Computed properties of CuMgPtSb (F-43m)

This crystal was derived from LiMgPtSb (F-43m) by replacing Li by Cu.

r2SCAN: meta-GGA DFT (our DFT code), gave the structure
HSE06: hybrid DFT (our DFT code), relaxed for itself
PBEsol: plane-wave DFT (our DFT code), relaxed for itself
r2SCAN+SOC: meta-GGA DFT (our DFT code), relaxed for itself

Computing times, on virtual CPUs of a shared AMD EPYC server
Method | k-points | One run
r2SCAN (our DFT code) | 10×10×10 | 37 s on 1 CPU
r2SCAN (GPAW) | 10×10×10 | not given
PBEsol (our DFT code) | 10×10×10 | 26 s on 1 CPU
r2SCAN+SOC (our DFT code) | 10×10×10 | 65 s on 1 CPU
N12-SX (VASP) | 8×8×8 | not given
HSE06 (our DFT code) | 8×8×8 | 49 s on 4 CPUs
One run is the wall time to compute the 4-atom cell from scratch, at fixed geometry with those k-points, plus any analysis of its bands, orbitals and charges, which differs between methods. N12-SX (VASP) takes its exact exchange from every second k-point along each axis.

A machine-learned potential finds that this structure, once disturbed, distorts and gains at least 43 meV per atom. The Fermi velocity is from interpolated bands, which at times puts it 10 to 20% too low. HSE06 tends to make a metal's bands too wide and its moments too large, so a GGA is often nearer to measurement. The density of states is a broadened average over interpolated bands, and can be 20% or more from the value at the Fermi level itself.

Formation energy (eV/atom): r2SCAN gives −0.268, HSE06 gives −0.406, PBEsol gives −0.267, r2SCAN+SOC gives −0.243
Volume per atom (Å³): r2SCAN gives 16.85, HSE06 gives 16.89, PBEsol gives 16.66, r2SCAN+SOC gives 16.82
Density of states at E_F (states/eV per atom): r2SCAN gives 0.25, HSE06 gives 0.16, PBEsol gives 0.31, r2SCAN+SOC gives 0.23
Highest phonon at Γ (cm⁻¹): PBEsol gives 239
Mean Fermi velocity (10⁵ m/s): r2SCAN gives 6.4, HSE06 gives 8.0, PBEsol gives 5.7, r2SCAN+SOC gives 5.8

It has no band gap in r2SCAN. It has none in N12-SX or HSE06 either.

At 0 K, PBEsol finds it unstable against strain, though N12 in the program VASP finds no imaginary vibration at the zone centre.

The crystal is cubic (F-43m). Its primitive cell in extended XYZ format, in Å:
4
Lattice="0 3.2302 3.2302 3.2302 0 3.2302 3.2302 3.2302 0" pbc="T T T"
Cu 0 0 0
Mg 4.845 4.845 4.845
Sb 1.615 1.615 1.615
Pt 3.23 3.23 3.23